LiAlSn2O6 (R3)

This crystal was derived from CuAlSn2O6 (R3; itself made from ZnSnO3 by substitution) by replacing Cu by Li.

Method
Structure relaxed by PBEsol in the program VASP. Relaxed separately: the machine-learned potential MACE-MPA-0.

Computing times, on virtual CPUs of a shared server
Method | k-points | One run
PBEsol (VASP) | 8×8×8 | 2.3 min on 2 CPUs
MACE-MPA-0 | n/a | under 1 s on 1 CPU
One run is the wall time to compute the 10-atom cell from scratch, at fixed geometry with those k-points, plus any analysis of its bands, orbitals and charges, which differs between methods.

Properties
Property | PBEsol | MACE-MPA-0
Band gap (eV) | 2.49 | n/a
Formation energy (eV/atom) | −2.115 | −2.143
Volume per atom (Å³) | 10.61 | 10.93
Bulk modulus (GPa) | n/a | 143
Harmonic-mean electron mass (m_e) | 0.300 | n/a

In PBEsol the gap is indirect; the valence edge is mainly O p.

Stability
At 0 K, MACE-MPA-0 finds no imaginary vibration in a supercell of 80 atoms.

Structure
The crystal is trigonal (R3). Its primitive cell in extended XYZ format, in Å:
10
Lattice="2.5975 1.4996 4.5379 -2.5975 1.4996 4.5379 0 -2.9993 4.5379" pbc="T T T"
O -0.951 -1.373 5.699
O 1.665 -0.137 5.699
O -0.714 1.51 5.699
O 1.11 1.58 8.006
O 0.813 -1.751 8.006
O -1.923 0.171 8.006
Al 0 0 4.769
Li 0 0 8.624
Sn 0 0 1.94
Sn 0 0 11.619

Li has 6 O at 2.03 to 2.31 Å; Al has 6 O at 1.91 to 1.98 Å; Sn has 6 O at 2.03 to 2.15 Å.